Relaxed structures: Cs3RbS2

In Cs3RbS2 at 0.5 GPa, every Cs atom was replaced by K, Ag or Tl. Each began in the structure of Cs3RbS2, and the atoms and the lattice relaxed at 0.5 GPa within its symmetry.

Cs3RbS2 (P-4m2), at 0.5 GPa, relaxed in LDA (VASP):
{"group": "P-4m2", "cell": {"a": 5.462, "c": 7.738}, "sites": [["Cs", "1a", 0, 0, 0], ["Cs", "1b", 0.5, 0.5, 0], ["Cs", "1c", 0.5, 0.5, 0.5], ["Rb", "1d", 0, 0, 0.5], ["S", "2g", 0, 0.5, 0.2563]]}

Cs3RbS2 (P-4m2), at 0.5 GPa, relaxed in LAK (VASP):
{"group": "P-4m2", "cell": {"a": 5.671, "c": 8.038}, "sites": [["Cs", "1a", 0, 0, 0], ["Cs", "1b", 0.5, 0.5, 0], ["Cs", "1c", 0.5, 0.5, 0.5], ["Rb", "1d", 0, 0, 0.5], ["S", "2g", 0, 0.5, 0.2571]]}

Cs3RbS2 (P-4m2), at 0.5 GPa, relaxed in HSE06 (our DFT code):
{"group": "P-4m2", "cell": {"a": 5.655, "c": 7.996}, "sites": [["Cs", "1a", 0, 0, 0], ["Cs", "1b", 0.5, 0.5, 0], ["Cs", "1c", 0.5, 0.5, 0.5], ["Rb", "1d", 0, 0, 0.5], ["S", "2g", 0, 0.5, 0.2559]]}

Cs3RbS2 (P-4m2), at 0.5 GPa, relaxed in PBE0 (VASP):
{"group": "P-4m2", "cell": {"a": 5.656, "c": 7.997}, "sites": [["Cs", "1a", 0, 0, 0], ["Cs", "1b", 0.5, 0.5, 0], ["Cs", "1c", 0.5, 0.5, 0.5], ["Rb", "1d", 0, 0, 0.5], ["S", "2g", 0, 0.5, 0.2559]]}

K3RbS2 (P-4m2), at 0.5 GPa, relaxed in r2SCAN (our DFT code):
{"group": "P-4m2", "cell": {"a": 5.264, "c": 7.443}, "sites": [["K", "1a", 0, 0, 0], ["K", "1b", 0.5, 0.5, 0], ["K", "1c", 0.5, 0.5, 0.5], ["Rb", "1d", 0, 0, 0.5], ["S", "2g", 0, 0.5, 0.2426]]}

K3RbS2 (P-4m2), at 0.5 GPa, relaxed in PBEsol (our DFT code):
{"group": "P-4m2", "cell": {"a": 5.21, "c": 7.366}, "sites": [["K", "1a", 0, 0, 0], ["K", "1b", 0.5, 0.5, 0], ["K", "1c", 0.5, 0.5, 0.5], ["Rb", "1d", 0, 0, 0.5], ["S", "2g", 0, 0.5, 0.2432]]}

K3RbS2 (P-4m2), at 0.5 GPa, relaxed in LDA (VASP):
{"group": "P-4m2", "cell": {"a": 5.117, "c": 7.237}, "sites": [["K", "1a", 0, 0, 0], ["K", "1b", 0.5, 0.5, 0], ["K", "1c", 0.5, 0.5, 0.5], ["Rb", "1d", 0, 0, 0.5], ["S", "2g", 0, 0.5, 0.2429]]}

K3RbS2 (P-4m2), at 0.5 GPa, relaxed in LAK (VASP):
{"group": "P-4m2", "cell": {"a": 5.251, "c": 7.432}, "sites": [["K", "1a", 0, 0, 0], ["K", "1b", 0.5, 0.5, 0], ["K", "1c", 0.5, 0.5, 0.5], ["Rb", "1d", 0, 0, 0.5], ["S", "2g", 0, 0.5, 0.242]]}

K3RbS2 (P-4m2), at 0.5 GPa, relaxed in HSE06 (our DFT code):
{"group": "P-4m2", "cell": {"a": 5.272, "c": 7.456}, "sites": [["K", "1a", 0, 0, 0], ["K", "1b", 0.5, 0.5, 0], ["K", "1c", 0.5, 0.5, 0.5], ["Rb", "1d", 0, 0, 0.5], ["S", "2g", 0, 0.5, 0.2431]]}

Ag3RbS2 (P-4m2), at 0.5 GPa, relaxed in r2SCAN (our DFT code):
{"group": "P-4m2", "cell": {"a": 4.664, "c": 6.464}, "sites": [["Ag", "1a", 0, 0, 0], ["Ag", "1b", 0.5, 0.5, 0], ["Ag", "1c", 0.5, 0.5, 0.5], ["Rb", "1d", 0, 0, 0.5], ["S", "2g", 0, 0.5, 0.206]]}

Ag3RbS2 (P-4m2), at 0.5 GPa, relaxed in PBEsol (our DFT code):
{"group": "P-4m2", "cell": {"a": 4.577, "c": 6.382}, "sites": [["Ag", "1a", 0, 0, 0], ["Ag", "1b", 0.5, 0.5, 0], ["Ag", "1c", 0.5, 0.5, 0.5], ["Rb", "1d", 0, 0, 0.5], ["S", "2g", 0, 0.5, 0.2044]]}

Ag3RbS2 (P-4m2), at 0.5 GPa, relaxed in LDA (VASP):
{"group": "P-4m2", "cell": {"a": 4.514, "c": 6.303}, "sites": [["Ag", "1a", 0, 0, 0], ["Ag", "1b", 0.5, 0.5, 0], ["Ag", "1c", 0.5, 0.5, 0.5], ["Rb", "1d", 0, 0, 0.5], ["S", "2g", 0, 0.5, 0.2045]]}

Ag3RbS2 (P-4m2), at 0.5 GPa, relaxed in LAK (VASP):
{"group": "P-4m2", "cell": {"a": 4.762, "c": 6.617}, "sites": [["Ag", "1a", 0, 0, 0], ["Ag", "1b", 0.5, 0.5, 0], ["Ag", "1c", 0.5, 0.5, 0.5], ["Rb", "1d", 0, 0, 0.5], ["S", "2g", 0, 0.5, 0.2104]]}

Ag3RbS2 (P-4m2), at 0.5 GPa, relaxed in HSE06 (our DFT code):
{"group": "P-4m2", "cell": {"a": 4.675, "c": 6.522}, "sites": [["Ag", "1a", 0, 0, 0], ["Ag", "1b", 0.5, 0.5, 0], ["Ag", "1c", 0.5, 0.5, 0.5], ["Rb", "1d", 0, 0, 0.5], ["S", "2g", 0, 0.5, 0.2097]]}

Ag3RbS2 (P-4m2), at 0.5 GPa, relaxed in PBE0 (VASP):
{"group": "P-4m2", "cell": {"a": 4.665, "c": 6.523}, "sites": [["Ag", "1a", 0, 0, 0], ["Ag", "1b", 0.5, 0.5, 0], ["Ag", "1c", 0.5, 0.5, 0.5], ["Rb", "1d", 0, 0, 0.5], ["S", "2g", 0, 0.5, 0.2107]]}

Tl3RbS2 (P-4m2), at 0.5 GPa, relaxed in r2SCAN (our DFT code):
{"group": "P-4m2", "cell": {"a": 5.23, "c": 7.367}, "sites": [["Rb", "1d", 0, 0, 0.5], ["S", "2g", 0, 0.5, 0.2448], ["Tl", "1a", 0, 0, 0], ["Tl", "1b", 0.5, 0.5, 0], ["Tl", "1c", 0.5, 0.5, 0.5]]}

Tl3RbS2 (P-4m2), at 0.5 GPa, relaxed in PBEsol (our DFT code):
{"group": "P-4m2", "cell": {"a": 5.148, "c": 7.238}, "sites": [["Rb", "1d", 0, 0, 0.5], ["S", "2g", 0, 0.5, 0.2442], ["Tl", "1a", 0, 0, 0], ["Tl", "1b", 0.5, 0.5, 0], ["Tl", "1c", 0.5, 0.5, 0.5]]}

Tl3RbS2 (P-4m2), at 0.5 GPa, relaxed in LDA (VASP):
{"group": "P-4m2", "cell": {"a": 5.071, "c": 7.109}, "sites": [["Rb", "1d", 0, 0, 0.5], ["S", "2g", 0, 0.5, 0.244], ["Tl", "1a", 0, 0, 0], ["Tl", "1b", 0.5, 0.5, 0], ["Tl", "1c", 0.5, 0.5, 0.5]]}

Tl3RbS2 (P-4m2), at 0.5 GPa, relaxed in LAK (VASP):
{"group": "P-4m2", "cell": {"a": 5.332, "c": 7.538}, "sites": [["Rb", "1d", 0, 0, 0.5], ["S", "2g", 0, 0.5, 0.2484], ["Tl", "1a", 0, 0, 0], ["Tl", "1b", 0.5, 0.5, 0], ["Tl", "1c", 0.5, 0.5, 0.5]]}

Tl3RbS2 (P-4m2), at 0.5 GPa, relaxed in HSE06 (our DFT code):
{"group": "P-4m2", "cell": {"a": 5.256, "c": 7.406}, "sites": [["Rb", "1d", 0, 0, 0.5], ["S", "2g", 0, 0.5, 0.245], ["Tl", "1a", 0, 0, 0], ["Tl", "1b", 0.5, 0.5, 0], ["Tl", "1c", 0.5, 0.5, 0.5]]}
